Monoclinic Mn3CoIr2Si6 from first principles

This crystal was modelled from MnCoSi2 (P4/mmm) by replacing 66.7% of the Co by Ir in an ordered pattern.

The geometry is from r2SCAN (500 eV cutoff) under symmetry constraints. Values from PBEsol and the machine-learned potential MACE-MPA-0 follow a separate relaxation.

Computing times, on virtual CPUs of a shared AMD EPYC server
Method | k-points | One run
r2SCAN | 7×7×5 | 1.7 min on 1 CPU
PBEsol | 7×7×5 | 58 s on 1 CPU
MACE-MPA-0 | n/a | under 1 s on 1 CPU
One run is the wall time to compute the 12-atom cell from scratch, at fixed geometry with those k-points, plus any analysis of its bands, orbitals and charges, which differs between methods.

The properties listed below are for a state with no moment on Co or Mn. The formation energy's elemental references include antiferromagnetic fcc Mn. The density of states is a broadened average over interpolated bands, and can be 20% or more from the value at the Fermi level itself.

data_Mn3CoIr2Si6
_symmetry_space_group_name_H-M 'C2/m'
_symmetry_Int_Tables_number 12
_cell_length_a 8.07
_cell_length_b 5.636
_cell_length_c 6.3
_cell_angle_alpha 90
_cell_angle_beta 107.6
_cell_angle_gamma 90
loop_
_atom_site_label
_atom_site_fract_x
_atom_site_fract_y
_atom_site_fract_z
Si1 0.25 0.25 0
Si2 0.0799 0.2589 0.3222
Mn1 0 0 0
Mn2 0.3341 0 0.328
Ir1 0.1659 0 0.6619
Co1 0 0.5 0

At 0 K, PBEsol finds no imaginary vibration at the zone centre. Its r2SCAN energy of mixing from MnCoSi2 and MnIrSi2 in the P4/mmm structure is +13 meV/atom.

Property | Method and value
Formation energy (eV/atom) | r2SCAN gives −0.319, PBEsol gives −0.530, MACE-MPA-0 gives −0.424
Volume per atom (Å³) | r2SCAN gives 11.38, PBEsol gives 11.39, MACE-MPA-0 gives 11.39
Bulk modulus (GPa) | r2SCAN gives 263, PBEsol gives 257, MACE-MPA-0 gives 243
Density of states within 0.4 eV of E_F (states/eV per atom) | r2SCAN gives 0.25, PBEsol gives 0.38

It has no band gap in r2SCAN.